Crystal record: Cu4Ti3Al (Im-3m)

This crystal was modelled from NiAl (Pm-3m) by replacing 75% of the Al by Ti in an ordered pattern, then replacing Ni by Cu.

Method
GPAW relaxed the cell in PBEsol, with GPAW's PBE PAW data sets, plane waves to 650 eV, Gaussian smearing of 0.1 eV. A copy was also relaxed with the machine-learned potential MACE-MPA-0.

Computing times, on virtual CPUs of a shared server
Method | k-points | One run
PBEsol (GPAW) | 9×9×9 | 1.9 min on 2 CPUs
MACE-MPA-0 | n/a | under 1 s on 1 CPU
One run is the wall time to compute the 8-atom cell from scratch, at fixed geometry with those k-points, plus any analysis of its bands, orbitals and charges, which differs between methods.

A machine-learned potential finds that this structure, once disturbed, distorts and gains at least 5 meV per atom. The density of states is a broadened average over interpolated bands, and can be 20% or more from the value at the Fermi level itself.

Properties
Formation energy (eV/atom): PBEsol gives −0.113, MACE-MPA-0 gives −0.082
Volume per atom (Å³): PBEsol gives 13.75, MACE-MPA-0 gives 14.25
Bulk modulus (GPa): MACE-MPA-0 gives 115
Density of states at E_F (states/eV per atom): PBEsol gives 0.87

It has no band gap in PBEsol, and the states at the Fermi level are mainly Ti d.

Stability
At 0 K, MACE-MPA-0 finds it unstable, with imaginary vibration at the zone centre (down to 65i cm⁻¹).

Structure
The crystal is cubic (Im-3m). Its primitive cell in POSCAR format:
Cu4Ti3Al
1.0
3.0183 3.0183 3.0183
-3.0183 3.0183 -3.0183
-3.0183 -3.0183 3.0183
Ti Al Cu
3 1 4
Direct
0.5 0 0
0.5 0.5 0.5
0 0 0.5
0 0.5 0
0 0 0
0 0.5 0.5
0.5 0 0.5
0.5 0.5 0